Relaxed structures: PbAs2Te4

In PbAs2Te4, every As atom was replaced by P, Sb or Bi. Each began in the structure of PbAs2Te4, and the atoms and the lattice relaxed within its symmetry.

PbP2Te4 (R-3m), relaxed in rVV10 (our DFT code):
{"group": "R-3m", "cell": {"a": 4.189, "c": 40.47}, "sites": [["P", "6c", 0, 0, 0.4302], ["Pb", "3a", 0, 0, 0], ["Te", "6c", 0, 0, 0.1327], ["Te", "6c", 0, 0, 0.2797]]}

PbP2Te4 (R-3m), relaxed in LDA (VASP):
{"group": "R-3m", "cell": {"a": 4.054, "c": 38.987}, "sites": [["P", "6c", 0, 0, 0.4304], ["Pb", "3a", 0, 0, 0], ["Te", "6c", 0, 0, 0.1339], ["Te", "6c", 0, 0, 0.2787]]}

PbSb2Te4 (R-3m), relaxed in rVV10 (our DFT code):
{"group": "R-3m", "cell": {"a": 4.463, "c": 42.179}, "sites": [["Pb", "3a", 0, 0, 0], ["Sb", "6c", 0, 0, 0.4281], ["Te", "6c", 0, 0, 0.1343], ["Te", "6c", 0, 0, 0.2856]]}

PbSb2Te4 (R-3m), relaxed in LDA (VASP):
{"group": "R-3m", "cell": {"a": 4.327, "c": 40.703}, "sites": [["Pb", "3a", 0, 0, 0], ["Sb", "6c", 0, 0, 0.4284], ["Te", "6c", 0, 0, 0.1356], ["Te", "6c", 0, 0, 0.2852]]}

PbP2Te4 (R-3m), held on the lattice of PbAs2Te4, relaxed in r2SCAN+rVV10 (our DFT code):
{"group": "R-3m", "cell": {"a": 4.182, "c": 41.175}, "sites": [["P", "6c", 0, 0, 0.4261], ["Pb", "3a", 0, 0, 0], ["Te", "6c", 0, 0, 0.127], ["Te", "6c", 0, 0, 0.2819]]}

PbP2Te4 (R-3m), held on the lattice of PbAs2Te4, relaxed in rVV10 (our DFT code):
{"group": "R-3m", "cell": {"a": 4.295, "c": 40.978}, "sites": [["P", "6c", 0, 0, 0.4292], ["Pb", "3a", 0, 0, 0], ["Te", "6c", 0, 0, 0.1308], ["Te", "6c", 0, 0, 0.2806]]}

PbP2Te4 (R-3m), held on the lattice of PbAs2Te4, relaxed in LDA (VASP):
{"group": "R-3m", "cell": {"a": 4.158, "c": 39.417}, "sites": [["P", "6c", 0, 0, 0.4293], ["Pb", "3a", 0, 0, 0], ["Te", "6c", 0, 0, 0.1319], ["Te", "6c", 0, 0, 0.2795]]}
